Relaxed structures: CaV4O8

In CaV4O8, every V atom was replaced by Cr, Sn or Hf. Each began in the structure of CaV4O8, and the atoms and the lattice relaxed within its symmetry.

CaCr4O8 (R-3m), spin-polarized, relaxed in PBEsol (VASP):
{"group": "R-3m", "cell": {"a": 5.773, "c": 16.423}, "sites": [["Ca", "3b", 0, 0, 0.5], ["Cr", "3a", 0, 0, 0], ["Cr", "9e", 0, 0.5, 0], ["O", "6c", 0, 0, 0.2764], ["O", "18h", 0.0031, 0.5016, 0.2717]]}

CaSn4O8 (R-3m), relaxed in PBEsol (VASP):
{"group": "R-3m", "cell": {"a": 6.548, "c": 17.121}, "sites": [["Ca", "3b", 0, 0, 0.5], ["O", "6c", 0, 0, 0.272], ["O", "18h", 0.0393, 0.5196, 0.2679], ["Sn", "3a", 0, 0, 0], ["Sn", "9e", 0, 0.5, 0]]}

CaCr4O8 (R-3m), held on the lattice of CaV4O8, spin-polarized, relaxed in PBEsol (VASP):
{"group": "R-3m", "cell": {"a": 5.647, "c": 16.945}, "sites": [["Ca", "3b", 0, 0, 0.5], ["Cr", "3a", 0, 0, 0], ["Cr", "9e", 0, 0.5, 0], ["O", "6c", 0, 0, 0.2762], ["O", "18h", 0.0027, 0.5014, 0.2716]]}
